Crystal record: V2Fe (Cmcm)

V2Fe was built from Ti2Fe (Cmcm) by replacing Ti by V.

How was it computed?
Structure relaxed by PBEsol in our DFT code. Relaxed separately: the hybrid HSE12s (our DFT code), the machine-learned potential MACE-MPA-0 and r2SCAN (our DFT code).

Computing times, on virtual CPUs of a shared AMD EPYC server
Method | k-points | One run
PBEsol (our DFT code) | 12×8×12 | 45 s on 1 CPU
r2SCAN (our DFT code) | 12×8×12 | 37 s on 1 CPU
OFR2 (VASP) | 12×8×12 | not given
HSE12s (our DFT code) | 10×7×10 | 40 s on 6 CPUs
MACE-MPA-0 | n/a | under 1 s on 1 CPU
One run is the wall time to compute the 6-atom cell from scratch, at fixed geometry with those k-points, plus any analysis of its bands, orbitals and charges, which differs between methods.

The properties listed below are for a state with no moment on Fe. HSE12s tends to make a metal's bands too wide and its moments too large, so a GGA is often nearer to measurement. HSE12s is a refit of the screened hybrid HSE06, with more exact exchange of half the range. The density of states is a broadened average over interpolated bands, and can be 20% or more from the value at the Fermi level itself.

Where are the atoms?
The crystal is orthorhombic (Cmcm). Its primitive cell in POSCAR format:
V2Fe
1.0
2.8579 0 0
0 0 4.0609
1.4289 -6.0851 0
V Fe
4 2
Direct
0.0815 0.75 0.837
0.9185 0.25 0.163
0.7509 0.75 0.4982
0.2491 0.25 0.5018
0.4197 0.75 0.1606
0.5803 0.25 0.8394

What is known of its stability?
At 0 K, PBEsol finds no imaginary vibration at the zone centre.

What does the calculation predict?
Property | PBEsol | HSE12s | MACE-MPA-0 | r2SCAN
Formation energy (eV/atom) | −0.179 | n/a | −0.125 | −0.010
Volume per atom (Å³) | 11.77 | 11.87 | 12.42 | 11.98
Bulk modulus (GPa) | 241 | n/a | 194 | 237
Density of states at E_F (states/eV per atom) | 1.05 | 0.44 | n/a | 0.82
Shear modulus (GPa) | 92 | n/a | 75 | 99
Debye temperature from elasticity (K) | 518 | n/a | 471 | 537
Highest phonon at Γ (cm⁻¹) | 342 | n/a | 253 | 347

It has no band gap in PBEsol, and the states at the Fermi level are mainly V d and Fe d. It has none in HSE12s either.